Relaxed structures: Cd2BiAsTe6

In Cd2BiAsTe6, every Te atom was replaced by S or Se. Each began in the structure of Cd2BiAsTe6, and the atoms and the lattice relaxed within its symmetry.

Cd2BiAsSe6 (P31m), held on the lattice of Cd2BiAsTe6, relaxed in PBE (Quantum ESPRESSO):
{"group": "P31m", "cell": {"a": 7.18, "c": 7.294}, "sites": [["As", "1a", 0, 0, 0.1172], ["Bi", "1a", 0, 0, 0.7161], ["Cd", "2b", "1/3", "2/3", 0.0334], ["Se", "3c", 0, 0.3085, 0.2477], ["Se", "3c", 0, 0.6184, 0.7856]]}
